Relaxed structures: CoNiCu2

Films of CoNiCu2 with (11-20) faces were cut to different thicknesses. Each has the bulk's composition, and bare surfaces. The in-plane lattice was held at the bulk's, and all atoms relaxed.

CoNiCu2 (R3m), spin-polarized, relaxed in PBEsol:
{"group": "R3m", "cell": {"a": 2.477, "c": 24.48}, "sites": [["Co", "3a", 0, 0, 0], ["Cu", "3a", 0, 0, 0.5029], ["Cu", "3a", 0, 0, 0.7512], ["Ni", "3a", 0, 0, 0.2536]]}

CoNiCu2 (R3m), spin-polarized, relaxed in r2SCAN:
{"group": "R3m", "cell": {"a": 2.486, "c": 24.799}, "sites": [["Co", "3a", 0, 0, 0.9999], ["Cu", "3a", 0, 0, 0.2482], ["Cu", "3a", 0, 0, 0.4972], ["Ni", "3a", 0, 0, 0.7471]]}

The (11-20) surface of CoNiCu2 (R3m), 3.7 Å film, spin-polarized, relaxed in PBEsol:
12
Lattice="8.2843 0 0 -0.7407 4.2261 0 0 0 15.4771" pbc="T T F"
Cu 4.06 0.004 6.52
Cu 5.646 3.148 6.526
Ni 1.797 1.076 6.608
Co 7.911 2.076 6.662
Cu 5.948 1.007 7.739
Cu 3.722 2.136 7.739
Ni 1.46 3.189 7.739
Co 7.545 4.205 7.739
Co 7.911 2.076 8.815
Ni 1.797 1.076 8.869
Cu 4.06 0.004 8.957
Cu 5.646 3.148 8.951

The (11-20) surface of CoNiCu2 (R3m), 3.7 Å film, spin-polarized, relaxed in r2SCAN:
12
Lattice="8.3894 0.0131 0 -0.7434 4.2416 0 0 0 15.4771" pbc="T T F"
Cu 5.71 3.148 6.526
Cu 3.373 4.244 6.521
Ni 1.839 1.103 6.614
Co 8.007 2.105 6.657
Cu 6.026 1.002 7.739
Cu 3.782 2.145 7.739
Ni 1.483 3.218 7.739
Co 7.635 4.246 7.739
Co 8.007 2.105 8.82
Ni 1.839 1.103 8.863
Cu 5.71 3.148 8.951
Cu 3.373 4.244 8.956

The (11-20) surface of CoNiCu2 (R3m), 5.0 Å film, spin-polarized, relaxed in PBEsol:
16
Lattice="8.2843 0 0 -0.7407 4.2261 0 0 0 16.7157" pbc="T T F"
Cu 5.646 3.15 6.541
Cu 3.315 4.215 6.536
Ni 1.789 1.065 6.612
Co -0.361 2.101 6.701
Cu 5.972 1.016 7.674
Cu 3.712 2.116 7.676
Ni 1.45 3.178 7.705
Co 7.54 4.225 7.693
Cu 4.082 0.003 9.039
Ni 1.82 1.065 9.011
Co 7.91 2.112 9.023
Cu 5.601 3.129 9.041
Co -0.732 4.214 10.015
Ni 1.419 3.178 10.104
Cu 6.017 1.037 10.175
Cu 3.685 2.102 10.18

The (11-20) surface of CoNiCu2 (R3m), 5.0 Å film, spin-polarized, relaxed in r2SCAN:
16
Lattice="8.3894 0.0131 0 -0.7434 4.2416 0 0 0 16.7157" pbc="T T F"
Cu 5.714 3.168 6.545
Cu 3.371 4.234 6.536
Ni 1.831 1.069 6.635
Co -0.365 2.103 6.688
Co 8.371 0.025 7.693
Cu 6.04 1.031 7.66
Cu 3.771 2.133 7.678
Ni 1.475 3.189 7.701
Cu 4.143 0.012 9.038
Ni 1.847 1.068 9.015
Co 7.999 2.146 9.023
Cu 5.668 3.152 9.055
Co -0.737 4.224 10.028
Ni 1.459 3.19 10.081
Cu 6.086 1.048 10.17
Cu 3.743 2.113 10.18

The (11-20) surface of CoNiCu2 (R3m), 6.2 Å film, spin-polarized, relaxed in PBEsol:
20
Lattice="8.2843 0 0 -0.7407 4.2261 0 0 0 17.9542" pbc="T T F"
Cu 5.65 3.167 6.52
Cu 3.313 4.215 6.514
Ni 1.789 1.053 6.632
Co -0.367 2.098 6.687
Cu 5.968 1.027 7.68
Cu 3.718 2.12 7.678
Ni 1.451 3.167 7.712
Co 7.542 4.218 7.741
Cu 4.073 0.005 8.977
Ni 1.81 1.064 8.977
Co 7.907 2.099 8.977
Cu 5.618 3.138 8.977
Ni 1.451 3.167 10.242
Co 7.542 4.218 10.213
Cu 5.968 1.027 10.275
Cu 3.718 2.12 10.276
Ni 1.789 1.053 11.322
Co -0.367 2.098 11.267
Cu 5.65 3.167 11.434
Cu 3.313 4.215 11.44

The (11-20) surface of CoNiCu2 (R3m), 6.2 Å film, spin-polarized, relaxed in r2SCAN:
20
Lattice="8.3894 0.0131 0 -0.7434 4.2416 0 0 0 17.9542" pbc="T T F"
Cu 5.706 3.171 6.519
Cu 3.362 4.238 6.514
Ni 1.814 1.073 6.643
Co -0.355 2.126 6.658
Cu 6.046 1.035 7.669
Cu 3.767 2.132 7.679
Ni 1.484 3.19 7.71
Co 7.631 4.243 7.731
Cu 4.133 0.011 8.977
Ni 1.844 1.068 8.977
Co -0.364 2.093 8.977
Cu 5.684 3.149 8.977
Ni 1.484 3.19 10.244
Co 7.631 4.243 10.223
Cu 6.046 1.035 10.285
Cu 3.767 2.132 10.275
Ni 1.814 1.073 11.311
Co -0.355 2.126 11.296
Cu 5.706 3.171 11.435
Cu 3.362 4.238 11.44

The (11-20) surface of CoNiCu2 (R3m), 7.4 Å film, spin-polarized, relaxed in PBEsol:
24
Lattice="8.2843 0 0 -0.7407 4.2261 0 0 0 19.1928" pbc="T T F"
Cu 5.648 3.16 6.519
Cu 3.306 4.21 6.519
Ni 1.787 1.064 6.623
Co -0.369 2.104 6.717
Cu 5.969 1.02 7.672
Cu 3.716 2.117 7.67
Ni 1.448 3.176 7.743
Co 7.541 4.224 7.716
Cu 4.078 0.001 8.987
Ni 1.811 1.061 8.97
Co 7.914 2.099 9.015
Cu 5.627 3.135 8.978
Cu 5.997 1.022 10.215
Cu 3.708 2.114 10.206
Ni 1.441 3.174 10.223
Co 7.544 4.212 10.177
Ni 1.819 1.063 11.449
Cu 4.086 0.004 11.522
Co 7.912 2.111 11.477
Cu 5.598 3.133 11.52
Co -0.74 4.217 12.475
Ni 1.417 3.177 12.569
Cu 6.018 1.047 12.674
Cu 3.677 2.097 12.673

The (11-20) surface of CoNiCu2 (R3m), 7.4 Å film, spin-polarized, relaxed in r2SCAN:
24
Lattice="8.3894 0.0131 0 -0.7434 4.2416 0 0 0 19.1928" pbc="T T F"
Cu 5.706 3.168 6.514
Cu 3.36 4.229 6.512
Ni 1.824 1.069 6.645
Co -0.361 2.122 6.688
Co 8.362 0.016 7.719
Cu 6.039 1.03 7.653
Cu 3.769 2.132 7.67
Ni 1.475 3.192 7.721
Cu 4.135 0.009 8.981
Ni 1.85 1.075 8.978
Co -0.364 2.113 9.011
Cu 5.694 3.148 8.984
Cu 6.066 1.027 10.209
Cu 3.763 2.129 10.212
Ni 1.478 3.195 10.214
Co -0.736 4.234 10.182
Cu 4.141 0.011 11.522
Ni 1.847 1.072 11.472
Co 7.991 2.137 11.474
Cu 5.668 3.151 11.54
Co 0.011 0.001 12.505
Ni 1.452 3.19 12.547
Cu 6.078 1.047 12.678
Cu 3.731 2.108 12.681
